Computed properties of YInN2 (I-42d)

This crystal was modelled from YGaN2 (I-42d; itself made from InAlN2 by substitution) by replacing Ga by In.

The geometry is from r2SCAN (VASP, 520 eV cutoff) under symmetry constraints. Single-point runs followed with the hybrid HSE06 (VASP).

Computing times, on virtual CPUs of a shared Intel Xeon server
Method | k-points | One run
r2SCAN (VASP) | 7×7×7 | not given
SCAN (GPAW) | 7×7×7 | 16 min on 4 CPUs
mTASK (VASP) | 7×7×7 | not given
HSE06 (VASP) | 4×4×4 | not given
HSE12 (VASP) | 4×4×4 | not given
One run is the wall time to compute the 8-atom cell from scratch, at fixed geometry with those k-points, plus any analysis of its bands, orbitals and charges, which differs between methods.

The cell's proportions changed by 58% as it relaxed. A mobility here is the drift mobility that phonons alone allow, with no impurities, defects or alloy disorder; a Hall mobility can be 0.6 to 2 times that. It is from the Boltzmann equation at the r2SCAN geometry, with bands fitted to a separate HSE06 run and spin–orbit coupling added. The phonons and couplings are PBEsol's, as the program for them takes no meta-GGA. The phonons are adjusted to match the speeds of sound and zone-centre vibrations of r2SCAN (VASP), and PBEsol's permittivity is lowered by a rule tuned to measured ones. In tests with r2SCAN the mobility was 0.7 to 1.2 times the highest measured one for the purest crystals (Si, Ge, GaAs and InP). Across 33 crystals this ratio was typically 1.3, as it was with PBEsol, and between 0.8 and 5 in four cases out of five. A change of under about 10% can be numerical.

The crystal is tetragonal (I-42d). Its primitive cell in fractional coordinates:
a, b, c = 6.306, 6.306, 6.306 Å; α, β, γ = 132.11°, 132.11°, 70.06°
N 0.6365 0.125 0.0115
N 0.1135 0.625 0.9885
N 0.375 0.3635 0.4885
N 0.875 0.8865 0.5115
In 0.75 0.25 0.5
In 0 0 0
Y 0.25 0.75 0.5
Y 0.5 0.5 0

Property | r2SCAN | HSE06
Band gap (eV) | 1.72 | 2.38
Formation energy (eV/atom) | −0.905 | n/a
Volume per atom (Å³) | 16.91 | n/a
Electron mobility at 300 K (mean over directions), in cm²/(V s) | 405 | n/a

In r2SCAN the gap is indirect; the valence edge is mainly N p; the conduction edge is mainly N s, Y s and N p.

At 0 K, r2SCAN finds no imaginary vibration at the zone centre.